Cubic Mg7Ga from first principles

Mg7Ga was derived from Mg7In (Fm-3m) by replacing In by Ga.

How was it computed?
The geometry is from r2SCAN (our DFT code, 500 eV cutoff) under symmetry constraints. Values from PBEsol (our DFT code) and r2SCAN+D3(BJ)+SOC (our DFT code) follow a separate relaxation.

Computing times, on virtual CPUs of a shared Intel Xeon server
Method | k-points | One run
r2SCAN (our DFT code) | 7×7×7 | 46 s on 1 CPU
PBEsol (our DFT code) | 7×7×7 | 27 s on 1 CPU
r2SCAN+D3(BJ)+SOC (our DFT code) | 7×7×7 | 84 s on 1 CPU
r2SCAN-L (VASP) | 7×7×7 | not given
HSE06 (our DFT code) | 6×6×6 | 84 s on 4 CPUs
One run is the wall time to compute the 8-atom cell from scratch, at fixed geometry with those k-points, plus any analysis of its bands, orbitals and charges, which differs between methods.

The resistivity is only the part that phonons cause in a perfect, ordered crystal, by the Boltzmann equation with harmonic phonons and no thermal expansion. In tests, half of 74 compounds measured 1.1 to 2 times r2SCAN's value, or 1.2 to 2.1 times PBEsol's, in part from their defects. A quarter measured more, carbides often several times as much, and a few about a third less than was computed. The density of states is a broadened average over interpolated bands, and can be 20% or more from the value at the Fermi level itself.

Where are the atoms?
{"space_group": "Fm-3m (No. 225)", "abc_angstrom": [8.836, 8.836, 8.836], "angles": [90, 90, 90], "sites": [["Mg", "4a", 0, 0, 0], ["Mg", "24d", 0, 0.25, 0.25], ["Ga", "4b", 0, 0, 0.5]]}

What is known of its stability?
At 0 K, r2SCAN finds no imaginary vibration in a supercell of 64 atoms.

What does the calculation predict?
Property | r2SCAN | PBEsol | r2SCAN+D3(BJ)+SOC
Formation energy (eV/atom) | −0.009 | −0.020 | −0.012
Volume per atom (Å³) | 21.56 | 21.54 | 21.00
Resistivity from phonons at 300 K (mean over directions), in μΩ cm | 7.33 | 7.01 | n/a
Bulk modulus (GPa) | n/a | 39 | n/a
Density of states at E_F (states/eV per atom) | 0.40 | 0.43 | 0.40
Shear modulus (GPa) | n/a | 21 | n/a

It has no band gap in r2SCAN, and the states at the Fermi level are mainly Mg p and Mg s. It has none in HSE06 either.